Relaxed structures: CsYMnBr6

Films of CsYMnBr6 with (11-20) faces were cut to different thicknesses. Each has the bulk's composition, and bare surfaces. The in-plane lattice was held at the bulk's, and all atoms relaxed.

CsYMnBr6 (P312), spin-polarized, relaxed in HSE06:
{"group": "P312", "cell": {"a": 7.168, "c": 8.175}, "sites": [["Br", "6l", 0.3241, 0.0367, 0.3061], ["Cs", "1c", "1/3", "2/3", 0], ["Mn", "1b", 0, 0, 0.5], ["Y", "1f", "2/3", "1/3", 0.5]]}

CsYMnBr6 (P312), spin-polarized, relaxed in PBEsol:
{"group": "P312", "cell": {"a": 7.009, "c": 8.081}, "sites": [["Br", "6l", 0.3205, 0.0302, 0.306], ["Cs", "1c", "1/3", "2/3", 0], ["Mn", "1b", 0, 0, 0.5], ["Y", "1f", "2/3", "1/3", 0.5]]}

CsYMnBr6 (P312), spin-polarized, relaxed in r2SCAN+rVV10:
{"group": "P312", "cell": {"a": 7.041, "c": 8.061}, "sites": [["Br", "6l", 0.3219, 0.0286, 0.3037], ["Cs", "1c", "1/3", "2/3", 0], ["Mn", "1b", 0, 0, 0.5], ["Y", "1f", "2/3", "1/3", 0.5]]}

The (11-20) surface of CsYMnBr6 (P312), 3.5 Å film, spin-polarized, relaxed in HSE06:
9
Lattice="8.1781 0 0 0 12.4153 0 0 0 15.7276" pbc="T T F"
Br 4.694 12.287 6.04
Br 2.128 9.206 7.097
Br 2.059 3.305 7.237
Y 4.089 1.761 7.864
Cs 0 6.506 7.864
Mn 4.089 10.42 7.864
Br 6.119 3.305 8.49
Br 6.05 9.206 8.631
Br 3.484 12.287 9.688

The (11-20) surface of CsYMnBr6 (P312), 3.5 Å film, spin-polarized, relaxed in PBEsol:
9
Lattice="8.0814 0 0 0 12.14 0 0 0 15.7276" pbc="T T F"
Br 4.586 11.98 6.021
Br 2.091 9.028 7.189
Br 1.996 3.238 7.316
Y 4.041 1.703 7.864
Cs 0 6.347 7.864
Mn 4.041 10.226 7.864
Br 6.085 3.238 8.412
Br 5.991 9.028 8.539
Br 3.496 11.98 9.707

The (11-20) surface of CsYMnBr6 (P312), 3.5 Å film, spin-polarized, relaxed in r2SCAN:
9
Lattice="8.215 0 0 0 12.3015 0 0 0 15.7276" pbc="T T F"
Br 4.68 12.161 6.019
Br 2.128 9.142 7.158
Br 2.052 3.28 7.277
Y 4.108 1.742 7.864
Cs 0 6.415 7.864
Mn 4.108 10.335 7.864
Br 6.163 3.28 8.45
Br 6.087 9.142 8.57
Br 3.535 12.161 9.708

The (11-20) surface of CsYMnBr6 (P312), 3.5 Å film, spin-polarized, relaxed in r2SCAN+rVV10:
9
Lattice="8.0652 0 0 0 12.1942 0 0 0 15.7276" pbc="T T F"
Br 4.674 12.05 6.04
Br 2.081 9.062 7.074
Br 1.994 3.26 7.217
Y 4.033 1.729 7.864
Cs 0 6.353 7.864
Mn 4.033 10.241 7.864
Br 6.071 3.26 8.511
Br 5.984 9.062 8.654
Br 3.391 12.05 9.688

The (11-20) surface of CsYMnBr6 (P312), 7.0 Å film, spin-polarized, relaxed in HSE06:
18
Lattice="8.1781 0 0 0 12.4153 0 0 0 19.2322" pbc="T T F"
Br 2.539 1.954 5.31
Br 4.098 4.545 7.748
Br 5.257 0.255 7.858
Y 2.883 1.958 7.882
Cs 0.868 6.703 8.271
Br 1.633 11.839 8.409
Br 4.343 8.455 8.46
Br 0.579 3.092 8.8
Mn 3.89 10.861 8.961
Mn 4.288 4.654 10.271
Br 7.599 9.3 10.432
Br 3.835 2.247 10.773
Br 6.545 5.632 10.824
Cs 7.311 0.495 10.962
Y 5.295 8.165 11.35
Br 2.921 6.462 11.374
Br 4.081 10.752 11.484
Br 5.639 8.162 13.922

The (11-20) surface of CsYMnBr6 (P312), 7.0 Å film, spin-polarized, relaxed in PBEsol:
18
Lattice="8.0814 0 0 0 12.14 0 0 0 19.2322" pbc="T T F"
Br 2.52 1.903 5.403
Br 4.039 4.494 7.753
Br 5.218 0.213 7.885
Y 2.875 1.908 7.961
Cs 0.901 6.541 8.317
Br 4.225 8.281 8.457
Br 1.607 11.551 8.478
Br 0.587 3.03 8.888
Mn 3.84 10.64 9.011
Mn 4.241 4.57 10.221
Br 7.494 9.1 10.345
Br 3.856 2.211 10.775
Br 6.474 5.481 10.754
Cs 7.181 0.471 10.915
Br 2.863 6.283 11.347
Y 5.207 7.978 11.271
Br 4.042 10.564 11.479
Br 5.561 7.973 13.83

The (11-20) surface of CsYMnBr6 (P312), 7.0 Å film, spin-polarized, relaxed in r2SCAN:
18
Lattice="8.215 0 0 0 12.3015 0 0 0 19.2322" pbc="T T F"
Br 2.537 1.91 5.329
Br 4.117 4.517 7.745
Br 5.287 0.25 7.872
Y 2.891 1.933 7.904
Cs 0.898 6.672 8.27
Br 4.373 8.379 8.445
Br 1.648 11.701 8.45
Br 0.581 3.079 8.803
Mn 3.916 10.766 8.978
Mn 4.299 4.615 10.254
Br 7.634 9.23 10.429
Br 3.842 2.228 10.788
Br 6.567 5.55 10.782
Cs 7.317 0.521 10.963
Y 5.324 8.084 11.329
Br 2.928 6.401 11.36
Br 4.098 10.667 11.487
Br 5.678 8.06 13.904

The (11-20) surface of CsYMnBr6 (P312), 7.0 Å film, spin-polarized, relaxed in r2SCAN+rVV10:
18
Lattice="8.0652 0 0 0 12.1942 0 0 0 19.2322" pbc="T T F"
Br 2.509 1.881 5.318
Br 4.067 4.487 7.748
Br 5.244 0.259 7.895
Y 2.835 1.914 7.893
Cs 0.856 6.638 8.249
Br 4.342 8.288 8.447
Br 1.593 11.578 8.421
Br 0.515 3.062 8.756
Mn 3.862 10.669 8.977
Mn 4.204 4.572 10.255
Br 7.55 9.16 10.476
Br 3.724 2.191 10.785
Br 6.472 5.481 10.811
Cs 7.21 0.541 10.984
Br 2.821 6.356 11.338
Y 5.23 8.011 11.34
Br 3.998 10.584 11.484
Br 5.556 7.979 13.915

The (11-20) surface of CsYMnBr6 (P312), 10.5 Å film, spin-polarized, relaxed in HSE06:
27
Lattice="8.1781 0 0 0 12.4153 0 0 0 22.7369" pbc="T T F"
Br 4.532 8.892 5.945
Br 3.193 3.679 6.058
Cs 1.785 6.917 6.906
Br 2.635 12.241 6.88
Mn 4.417 10.448 7.834
Y 3.961 1.981 7.947
Br 6.025 0.09 8.206
Br 5.629 3.816 9.205
Br 6.045 8.933 9.53
Br 2.528 9.736 9.555
Br 2.424 2.133 10.184
Br 2.592 6.042 10.356
Mn 4.089 4.037 11.368
Y 4.089 8.188 11.368
Cs 0 11.774 11.368
Br 5.586 6.042 12.38
Br 5.754 2.133 12.553
Br 2.133 8.933 13.207
Br 5.65 9.736 13.182
Br 2.549 3.816 13.532
Br 2.153 0.09 14.531
Y 4.217 1.981 14.79
Mn 3.761 10.448 14.903
Cs 6.393 6.917 15.83
Br 5.543 12.241 15.857
Br 4.985 3.679 16.679
Br 3.646 8.892 16.792

The (11-20) surface of CsYMnBr6 (P312), 10.5 Å film, spin-polarized, relaxed in PBEsol:
27
Lattice="8.0814 0 0 0 12.14 0 0 0 22.7369" pbc="T T F"
Br 4.562 8.752 6.042
Br 3.1 3.616 6.161
Br 2.586 11.939 6.947
Cs 1.866 6.817 7.013
Mn 4.365 10.243 7.915
Y 3.89 1.932 8.036
Br 5.966 0.091 8.273
Br 5.552 3.769 9.246
Br 2.48 9.486 9.543
Br 5.984 8.766 9.57
Br 2.381 2.039 10.269
Br 2.541 5.862 10.38
Mn 4.041 3.913 11.368
Y 4.041 7.989 11.368
Cs 0 11.439 11.368
Br 5.54 5.862 12.357
Br 5.7 2.039 12.468
Br 2.097 8.766 13.167
Br 5.602 9.486 13.194
Br 2.53 3.769 13.491
Br 2.115 0.091 14.464
Y 4.192 1.932 14.701
Mn 3.716 10.243 14.822
Cs 6.216 6.817 15.724
Br 5.496 11.939 15.79
Br 4.982 3.616 16.576
Br 3.519 8.752 16.695

The (11-20) surface of CsYMnBr6 (P312), 10.5 Å film, spin-polarized, relaxed in r2SCAN:
27
Lattice="8.215 0 0 0 12.3015 0 0 0 22.7369" pbc="T T F"
Br 4.577 8.775 5.993
Br 3.172 3.721 6.142
Br 2.703 12.117 6.835
Cs 1.689 6.956 6.962
Mn 4.466 10.344 7.852
Y 3.988 1.968 7.969
Br 6.063 0.075 8.26
Br 5.669 3.792 9.238
Br 6.093 8.808 9.54
Br 2.57 9.688 9.565
Br 2.453 2.055 10.209
Br 2.62 5.958 10.323
Mn 4.108 3.973 11.368
Y 4.108 8.096 11.368
Cs 0 11.635 11.368
Br 5.595 5.958 12.414
Br 5.762 2.055 12.527
Br 2.122 8.808 13.197
Br 5.645 9.688 13.172
Br 2.546 3.792 13.499
Br 2.152 0.075 14.477
Y 4.227 1.968 14.768
Mn 3.749 10.344 14.885
Cs 6.526 6.956 15.775
Br 5.512 12.117 15.902
Br 5.043 3.721 16.594
Br 3.638 8.775 16.743

The (11-20) surface of CsYMnBr6 (P312), 10.5 Å film, spin-polarized, relaxed in r2SCAN+rVV10:
27
Lattice="8.0652 0 0 0 12.1942 0 0 0 22.7369" pbc="T T F"
Br 4.43 8.536 6.129
Br 2.94 3.797 6.348
Br 2.716 12.004 6.79
Cs 1.322 7.034 7.13
Mn 4.434 10.231 7.872
Y 3.919 1.966 7.998
Br 6.011 0.066 8.303
Br 5.626 3.763 9.258
Br 6.068 8.68 9.569
Br 2.551 9.674 9.61
Br 2.412 1.978 10.245
Br 2.553 5.891 10.301
Mn 4.033 3.926 11.368
Y 4.033 8.009 11.368
Cs 0 11.544 11.368
Br 5.512 5.891 12.436
Br 5.653 1.978 12.492
Br 5.514 9.674 13.127
Br 1.998 8.68 13.168
Br 2.439 3.763 13.479
Br 2.054 0.066 14.434
Y 4.146 1.966 14.739
Mn 3.631 10.231 14.865
Cs 6.743 7.034 15.607
Br 5.35 12.004 15.947
Br 5.125 3.797 16.389
Br 3.635 8.536 16.608

The (11-20) surface of CsYMnBr6 (P312), 14.0 Å film, spin-polarized, relaxed in HSE06:
36
Lattice="8.1781 0 0 0 12.4153 0 0 0 26.2415" pbc="T T F"
Br 2.809 8.89 6.015
Br 2.398 3.841 6.407
Br 1.569 -0.001 7.419
Cs 0.402 6.807 7.576
Br 5.19 12.362 7.593
Mn 3.419 10.408 7.817
Y 3.359 2.017 8.048
Br 5.514 8.853 8.955
Br 5.485 3.504 9.108
Br 2.095 9.763 9.991
Br 2.597 5.986 10.369
Br 2.299 2.224 10.534
Cs 7.602 12.35 10.477
Y 4.092 8.182 11.264
Mn 4.208 4.098 11.427
Br 5.828 6.151 12.06
Br 5.409 10.308 12.522
Br 5.662 2.202 12.659
Br 2.516 8.409 13.583
Br 2.769 4.101 13.719
Br 2.35 12.359 14.182
Mn 3.97 10.306 14.814
Y 4.086 1.974 14.977
Br 5.879 8.431 15.707
Cs 0.576 6.143 15.764
Br 5.581 12.193 15.873
Br 6.083 3.555 16.25
Br 2.693 9.712 17.134
Br 2.665 2.645 17.287
Y 4.819 8.225 18.194
Mn 4.759 4.2 18.425
Br 2.988 6.154 18.649
Cs 7.776 0.6 18.666
Br 6.609 6.207 18.822
Br 5.78 10.049 19.834
Br 5.369 2.683 20.227

The (11-20) surface of CsYMnBr6 (P312), 14.0 Å film, spin-polarized, relaxed in PBEsol:
36
Lattice="8.0814 0 0 0 12.14 0 0 0 26.2415" pbc="T T F"
Br 2.887 8.711 6.153
Br 2.281 3.828 6.634
Br 1.534 12.105 7.515
Br 5.13 12.098 7.636
Cs 0.452 6.797 7.756
Mn 3.403 10.203 7.942
Y 3.291 1.974 8.189
Br 5.503 8.72 9.041
Br 5.448 3.392 9.217
Br 2.062 9.515 10.028
Br 2.607 5.796 10.379
Cs 7.465 12.064 10.451
Br 2.283 2.098 10.677
Y 4.074 7.978 11.298
Mn 4.183 3.976 11.47
Br 5.799 5.971 12.088
Br 5.313 10.134 12.539
Br 5.608 2.112 12.673
Br 2.474 8.182 13.568
Br 2.768 4.064 13.702
Br 2.282 12.041 14.153
Mn 3.898 10.046 14.772
Y 4.008 1.908 14.943
Br 5.798 8.168 15.564
Cs 0.616 5.994 15.791
Br 5.474 11.866 15.862
Br 6.02 3.445 16.214
Br 2.634 9.462 17.024
Br 2.579 2.65 17.201
Y 4.79 8.044 18.052
Mn 4.679 4.133 18.3
Cs 7.629 0.727 18.485
Br 2.952 6.028 18.606
Br 6.547 6.035 18.727
Br 5.801 9.898 19.608
Br 5.194 2.641 20.089

The (11-20) surface of CsYMnBr6 (P312), 14.0 Å film, spin-polarized, relaxed in r2SCAN:
36
Lattice="8.215 0 0 0 12.3015 0 0 0 26.2415" pbc="T T F"
Br 2.876 8.779 6.075
Br 2.376 3.876 6.527
Br 1.581 12.296 7.419
Br 5.211 12.245 7.584
Cs 0.374 6.81 7.685
Mn 3.44 10.322 7.848
Y 3.377 2.004 8.095
Br 5.566 8.797 8.987
Br 5.54 3.463 9.142
Br 2.11 9.677 10.003
Br 2.66 5.895 10.34
Cs 7.618 12.231 10.435
Br 2.36 2.131 10.604
Y 4.122 8.1 11.276
Mn 4.26 4.044 11.446
Br 5.877 6.087 12.09
Br 5.393 10.264 12.527
Br 5.701 2.146 12.666
Br 2.514 8.297 13.575
Br 2.822 4.113 13.715
Br 2.338 12.238 14.151
Mn 3.955 10.195 14.796
Y 4.093 1.949 14.966
Br 5.855 8.282 15.638
Cs 0.598 6.08 15.806
Br 5.555 12.045 15.901
Br 6.105 3.526 16.239
Br 2.675 9.613 17.1
Br 2.649 2.646 17.255
Y 4.838 8.154 18.147
Mn 4.775 4.171 18.394
Cs 7.841 0.659 18.556
Br 3.004 6.094 18.657
Br 6.634 6.146 18.823
Br 5.839 10.026 19.715
Br 5.339 2.628 20.167

The (11-20) surface of CsYMnBr6 (P312), 14.0 Å film, spin-polarized, relaxed in r2SCAN+rVV10:
36
Lattice="8.0652 0 0 0 12.1942 0 0 0 26.2415" pbc="T T F"
Br 2.775 8.63 6.194
Br 2.348 3.901 6.629
Br 1.533 0.019 7.454
Br 5.158 12.131 7.575
Cs 0.256 6.697 7.825
Mn 3.358 10.239 7.894
Y 3.357 1.995 8.141
Br 5.504 8.772 9.043
Br 5.558 3.418 9.176
Br 2.032 9.592 10.045
Br 2.661 5.815 10.323
Cs 7.479 12.127 10.452
Br 2.393 2.057 10.667
Y 4.055 8.034 11.303
Mn 4.267 4.009 11.463
Br 5.864 6.062 12.108
Br 5.268 10.223 12.548
Br 5.689 2.124 12.698
Br 2.376 8.222 13.543
Br 2.797 4.126 13.694
Br 2.201 12.159 14.134
Mn 3.798 10.106 14.778
Y 4.01 1.936 14.939
Br 5.672 8.154 15.575
Cs 0.587 6.03 15.79
Br 5.404 11.912 15.918
Br 6.033 3.495 16.196
Br 2.507 9.515 17.066
Br 2.561 2.675 17.199
Y 4.708 8.092 18.101
Mn 4.708 4.142 18.347
Cs 7.809 0.6 18.416
Br 2.907 6.034 18.667
Br 6.533 6.116 18.788
Br 5.717 9.998 19.612
Br 5.29 2.532 20.048
